Relaxed structures: In2SbBi

Films of In2SbBi with (010) faces were cut to different thicknesses. Each has the bulk's composition, and bare surfaces. Indices refer to the conventional cell of the ordered crystal (P21/m). On the tetragonal axes of the simpler crystal in which Sb and Bi aren't told apart, (010) is of the type {100}. The in-plane lattice was held at the bulk's, and all atoms relaxed.

In2SbBi (P21/m), relaxed in PBEsol (VASP):
{"group": "P2_1/m", "cell": {"a": 4.866, "b": 4.831, "c": 9.679, "beta": 90.0}, "sites": [["Bi", "2e", 0.3938, 0.25, 0.8724], ["In", "2e", 0.0035, 0.75, 0.3768], ["In", "2e", 0.0036, 0.25, 0.1264], ["Sb", "2e", 0.3766, 0.25, 0.377]]}

The (010) surface of In2SbBi (P21/m), 4.8 Å film, relaxed in PBEsol (VASP):
8
Lattice="9.6789 0.0008 0 0.0001 4.8658 0 0 0 15.4153" pbc="T T F"
In 3.744 0.165 6.267
In 8.37 4.815 6.359
Sb 5.965 2.706 6.739
Bi 1.285 2.749 6.768
Bi 8.394 2.118 8.648
Sb 3.714 2.16 8.676
In 1.309 0.052 9.056
In 5.935 4.702 9.149

The (010) surface of In2SbBi (P21/m), 7.2 Å film, relaxed in PBEsol (VASP):
12
Lattice="9.6789 0.0008 0 0.0001 4.8658 0 0 0 17.8307" pbc="T T F"
In 3.943 4.812 6.5
In 8.158 4.791 6.514
Bi 1.245 3.198 6.658
Sb 6 2.305 6.759
In 1.271 0.311 8.915
Sb 3.484 2.381 8.915
Bi 8.616 2.36 8.915
In 6.021 4.782 8.915
Sb 6 2.305 11.072
Bi 1.245 3.198 11.173
In 3.943 4.812 11.331
In 8.158 4.791 11.317

The (010) surface of In2SbBi (P21/m), 9.7 Å film, relaxed in PBEsol (VASP):
16
Lattice="9.6789 0.0008 0 0.0001 4.8658 0 0 0 20.246" pbc="T T F"
In 3.66 4.745 6.528
In 8.453 4.673 6.561
Bi 1.248 2.852 6.689
Sb 6.024 2.937 6.77
Sb 3.669 1.903 8.745
Bi 8.441 1.983 8.782
In 1.236 0.043 8.981
In 6.035 4.864 9.032
In 3.644 0.003 11.214
In 8.443 4.823 11.265
Bi 1.238 2.884 11.464
Sb 6.01 2.964 11.501
Sb 3.655 1.93 13.476
Bi 8.431 2.015 13.557
In 6.019 0.122 13.718
In 1.226 0.194 13.685
